Relaxed structures: In2GaP3

Films of In2GaP3 with (010) faces were cut to different thicknesses. Each has the bulk's composition, and bare surfaces. Indices refer to the conventional cell of the ordered crystal (Imm2). The in-plane lattice was held at the bulk's, and all atoms relaxed.

The (010) surface of In2GaP3 (Imm2), 6.1 Å film, relaxed in r2SCAN (VASP):
6
Lattice="4.0576 0 0 0 5.7664 0 0 0 16.9844" pbc="T T F"
P 2.029 4.213 6.336
In 0 5.591 6.814
P 0 1.768 8.492
Ga 2.029 3.133 8.492
In 0 5.591 10.171
P 2.029 4.213 10.648

The (010) surface of In2GaP3 (Imm2), 12.1 Å film, relaxed in r2SCAN (VASP):
12
Lattice="4.0576 0 0 0 5.7664 0 0 0 23.0582" pbc="T T F"
P 2.029 4.16 6.319
In 0 5.477 6.926
Ga 2.029 2.992 8.377
P 0 1.685 8.495
P 2.029 4.328 10.369
In 0 0.099 10.535
In 2.029 2.983 12.523
P 0 1.444 12.689
P 2.029 4.568 14.564
Ga 0 0.109 14.681
In 2.029 2.594 16.133
P 0 1.277 16.739

The (010) surface of In2GaP3 (Imm2), 18.2 Å film, relaxed in r2SCAN (VASP):
18
Lattice="4.0576 0 0 0 5.7664 0 0 0 29.1321" pbc="T T F"
P 2.029 4.128 6.307
In 0 5.449 6.903
Ga 2.029 2.968 8.371
P 0 1.656 8.472
P 2.029 4.288 10.372
In 0 0.06 10.498
In 2.029 2.954 12.548
P 0 1.428 12.64
Ga 0 0.063 14.566
P 2.029 4.53 14.566
P 0 1.428 16.492
In 2.029 2.954 16.584
In 0 0.06 18.634
P 2.029 4.288 18.76
P 0 1.656 20.66
Ga 2.029 2.968 20.761
In 0 5.449 22.229
P 2.029 4.128 22.825
